Relaxed structures: NbRu2Al

Biaxial strain was applied to NbRu2Al in the (100) plane. Positive strain is tensile. The atoms and the rest of the lattice relaxed, so that the only stress is the imposed one.

NbRu2Al (P4/mmm), relaxed in r2SCAN (VASP):
{"group": "P4/mmm", "cell": {"a": 3.101, "c": 6.07}, "sites": [["Al", "1b", 0, 0, 0.5], ["Nb", "1a", 0, 0, 0], ["Ru", "2h", 0.5, 0.5, 0.2552]]}

NbRu2Al (P4/mmm), relaxed in AM05 (VASP):
{"group": "P4/mmm", "cell": {"a": 3.079, "c": 6.038}, "sites": [["Al", "1b", 0, 0, 0.5], ["Nb", "1a", 0, 0, 0], ["Ru", "2h", 0.5, 0.5, 0.2553]]}

NbRu2Al (P4/mmm), -0.5% biaxial strain in the (100) plane, relaxed in r2SCAN (VASP):
{"group": "Pmmm", "cell": {"a": 3.085, "b": 3.112, "c": 6.04}, "sites": [["Al", "1c", 0, 0, 0.5], ["Nb", "1a", 0, 0, 0], ["Ru", "2t", 0.5, 0.5, 0.2556]]}

NbRu2Al (P4/mmm), -0.5% biaxial strain in the (100) plane, relaxed in PBEsol (GPAW):
{"group": "Pmmm", "cell": {"a": 3.068, "b": 3.096, "c": 6.017}, "sites": [["Al", "1c", 0, 0, 0.5], ["Nb", "1a", 0, 0, 0], ["Ru", "2t", 0.5, 0.5, 0.2554]]}

NbRu2Al (P4/mmm), -0.5% biaxial strain in the (100) plane, relaxed in AM05 (VASP):
{"group": "Pmmm", "cell": {"a": 3.063, "b": 3.091, "c": 6.007}, "sites": [["Al", "1c", 0, 0, 0.5], ["Nb", "1a", 0, 0, 0], ["Ru", "2t", 0.5, 0.5, 0.2556]]}

NbRu2Al (P4/mmm), -1% biaxial strain in the (100) plane, relaxed in r2SCAN (VASP):
{"group": "Pmmm", "cell": {"a": 3.07, "b": 3.124, "c": 6.01}, "sites": [["Al", "1c", 0, 0, 0.5], ["Nb", "1a", 0, 0, 0], ["Ru", "2t", 0.5, 0.5, 0.2559]]}

NbRu2Al (P4/mmm), -1% biaxial strain in the (100) plane, relaxed in PBEsol (GPAW):
{"group": "Pmmm", "cell": {"a": 3.053, "b": 3.109, "c": 5.987}, "sites": [["Al", "1c", 0, 0, 0.5], ["Nb", "1a", 0, 0, 0], ["Ru", "2t", 0.5, 0.5, 0.2558]]}

NbRu2Al (P4/mmm), -1% biaxial strain in the (100) plane, relaxed in AM05 (VASP):
{"group": "Pmmm", "cell": {"a": 3.048, "b": 3.103, "c": 5.977}, "sites": [["Al", "1c", 0, 0, 0.5], ["Nb", "1a", 0, 0, 0], ["Ru", "2t", 0.5, 0.5, 0.256]]}

NbRu2Al (P4/mmm), -1.5% biaxial strain in the (100) plane, relaxed in r2SCAN (VASP):
{"group": "Pmmm", "cell": {"a": 3.054, "b": 3.136, "c": 5.98}, "sites": [["Al", "1c", 0, 0, 0.5], ["Nb", "1a", 0, 0, 0], ["Ru", "2t", 0.5, 0.5, 0.2562]]}

NbRu2Al (P4/mmm), -1.5% biaxial strain in the (100) plane, relaxed in PBEsol (GPAW):
{"group": "Pmmm", "cell": {"a": 3.038, "b": 3.122, "c": 5.957}, "sites": [["Al", "1c", 0, 0, 0.5], ["Nb", "1a", 0, 0, 0], ["Ru", "2t", 0.5, 0.5, 0.2561]]}

NbRu2Al (P4/mmm), -1.5% biaxial strain in the (100) plane, relaxed in AM05 (VASP):
{"group": "Pmmm", "cell": {"a": 3.033, "b": 3.116, "c": 5.947}, "sites": [["Al", "1c", 0, 0, 0.5], ["Nb", "1a", 0, 0, 0], ["Ru", "2t", 0.5, 0.5, 0.2563]]}

NbRu2Al (P4/mmm), -1.5% biaxial strain in the (100) plane, other dimensions held, relaxed in r2SCAN (VASP):
{"group": "Pmmm", "cell": {"a": 3.054, "b": 3.101, "c": 5.98}, "sites": [["Al", "1c", 0, 0, 0.5], ["Nb", "1a", 0, 0, 0], ["Ru", "2t", 0.5, 0.5, 0.2565]]}

NbRu2Al (P4/mmm), -1.5% biaxial strain in the (100) plane, other dimensions held, relaxed in PBEsol (GPAW):
{"group": "Pmmm", "cell": {"a": 3.038, "b": 3.084, "c": 5.957}, "sites": [["Al", "1c", 0, 0, 0.5], ["Nb", "1a", 0, 0, 0], ["Ru", "2t", 0.5, 0.5, 0.2564]]}

NbRu2Al (P4/mmm), -1.5% biaxial strain in the (100) plane, other dimensions held, relaxed in AM05 (VASP):
{"group": "Pmmm", "cell": {"a": 3.033, "b": 3.079, "c": 5.947}, "sites": [["Al", "1c", 0, 0, 0.5], ["Nb", "1a", 0, 0, 0], ["Ru", "2t", 0.5, 0.5, 0.2566]]}
